Relaxed structures: Si2Te3

In a sheet of Si2Te3, one Si atom in 16 (4-fold site) was replaced by Al or As. All runs used one cell of 40 atoms, in which the atoms and the in-plane lattice relaxed.

Al substituting for Si (4-fold site) in a sheet of Si2Te3, 1 in 16, relaxed in r2SCAN:
40
Lattice="6.8119 -11.7986 0 6.8119 11.7986 0 0 0 16.7237" pbc="T T F"
Te 4.619 -8 6.548
Te 7.785 -5.9 6.538
Te 4.622 -3.792 6.538
Te 8.029 -2.107 6.538
Te 4.387 0 6.548
Te 8.029 2.107 6.538
Te 4.622 3.792 6.538
Te 7.785 5.9 6.538
Te 4.619 8 6.548
Te 1.211 -2.098 6.572
Te 11.202 0 6.572
Te 1.211 2.098 6.572
Si 3.402 -5.892 7.195
Si 6.821 0 7.195
Si 3.402 5.892 7.195
Si 0 0 7.288
Si 6.812 -3.933 8.319
Si 6.812 3.933 8.319
Si 6.794 -7.895 8.388
Si 10.252 -1.967 8.388
Si 3.389 -1.936 8.388
Si 3.389 1.936 8.388
Si 10.252 1.967 8.388
Si 6.794 7.895 8.388
Si 3.397 -5.884 9.48
Si 6.83 0 9.48
Si 3.397 5.884 9.48
Al 0 0 9.678
Te 5.833 -5.851 10.128
Te 8.962 -3.821 10.128
Te 5.64 -2.126 10.128
Te 5.64 2.126 10.128
Te 8.962 3.821 10.128
Te 5.833 5.851 10.128
Te 5.541 -9.597 10.203
Te 2.19 -3.792 10.186
Te 2.543 0 10.203
Te 9.245 0 10.186
Te 2.19 3.792 10.186
Te 5.541 9.597 10.203

Al substituting for Si (4-fold site) in a sheet of Si2Te3, 1 in 16, relaxed in PBEsol:
40
Lattice="6.7144 -11.6297 0 6.7144 11.6297 0 0 0 16.7237" pbc="T T F"
Te 4.571 -7.917 6.549
Te 7.633 -5.821 6.544
Te 4.571 -3.699 6.544
Te 7.939 -2.109 6.544
Te 4.287 0 6.549
Te 7.939 2.109 6.544
Te 4.571 3.699 6.544
Te 7.633 5.821 6.544
Te 4.571 7.917 6.549
Te 1.21 -2.096 6.577
Te 11.009 0 6.577
Te 1.21 2.096 6.577
Si 3.353 -5.807 7.194
Si 6.724 0 7.194
Si 3.353 5.807 7.194
Si 0 0 7.314
Si 6.714 -3.877 8.32
Si 6.714 3.877 8.32
Si 6.702 -7.776 8.38
Si 3.344 -1.916 8.38
Si 10.098 -1.938 8.38
Si 3.344 1.916 8.38
Si 10.098 1.938 8.38
Si 6.702 7.776 8.38
Si 3.349 -5.801 9.479
Si 6.73 0 9.479
Si 3.349 5.801 9.479
Al 0 0 9.705
Te 5.788 -5.766 10.123
Te 8.813 -3.734 10.123
Te 5.541 -2.13 10.123
Te 5.541 2.13 10.123
Te 8.813 3.734 10.123
Te 5.788 5.766 10.123
Te 5.441 -9.425 10.202
Te 2.139 -3.706 10.176
Te 2.546 0 10.202
Te 9.15 0 10.176
Te 2.139 3.706 10.176
Te 5.441 9.425 10.202
